Relaxed structures: PdSe2

Films of PdSe2 with (010) faces were cut to different thicknesses. Each has the bulk's composition, and bare surfaces. The in-plane lattice was held at the bulk's, and all atoms relaxed.

The (010) surface of PdSe2 (Pa-3), 6.3 Å film, relaxed in PBEsol (GPAW):
12
Lattice="6.1565 0 0 0 6.1544 0 0 0 17.5603" pbc="T T F"
Se 3.848 0.764 6.464
Se 5.387 3.841 6.464
Pd 3.114 3.052 7.209
Pd 6.121 6.13 7.209
Se 0.711 2.338 7.685
Se 2.367 5.416 7.685
Se 3.789 2.338 9.875
Se 5.445 5.416 9.875
Pd 0.035 3.052 10.351
Pd 3.043 6.13 10.351
Se 0.77 0.764 11.096
Se 2.308 3.841 11.096

The (010) surface of PdSe2 (Pa-3), 9.4 Å film, relaxed in PBEsol (GPAW):
18
Lattice="6.1565 0 0 0 6.1544 0 0 0 20.6899" pbc="T T F"
Se 3.826 0.879 6.487
Se 5.409 3.956 6.487
Pd 6.113 0.104 7.254
Pd 3.122 3.181 7.254
Se 0.69 2.486 7.764
Se 2.388 5.563 7.764
Se 3.788 2.375 9.688
Se 5.447 5.452 9.688
Pd 3.078 0 10.345
Pd 0 3.077 10.345
Se 0.709 0.702 11.001
Se 2.369 3.779 11.001
Se 3.768 0.591 12.925
Se 5.467 3.669 12.925
Pd 3.034 2.973 13.436
Pd 0.044 6.051 13.436
Se 0.748 2.198 14.203
Se 2.33 5.276 14.203

The (010) surface of PdSe2 (Pa-3), 12.5 Å film, relaxed in PBEsol (GPAW):
24
Lattice="6.1565 0 0 0 6.1544 0 0 0 23.8194" pbc="T T F"
Se 3.836 0.829 6.487
Se 5.399 3.906 6.487
Pd 6.108 0.05 7.266
Pd 3.127 3.128 7.266
Se 0.698 2.424 7.754
Se 2.38 5.502 7.754
Se 3.767 2.305 9.692
Se 5.468 5.382 9.692
Pd 0.007 2.993 10.323
Pd 3.071 6.07 10.323
Se 0.705 0.63 11.057
Se 2.374 3.707 11.057
Se 3.783 0.63 12.762
Se 5.452 3.707 12.762
Pd 3.086 2.993 13.497
Pd 6.149 6.07 13.497
Se 0.689 2.305 14.127
Se 2.389 5.382 14.127
Se 3.777 2.424 16.065
Se 5.458 5.502 16.065
Pd 3.03 0.05 16.553
Pd 0.048 3.128 16.553
Se 0.758 0.829 17.332
Se 2.321 3.906 17.332
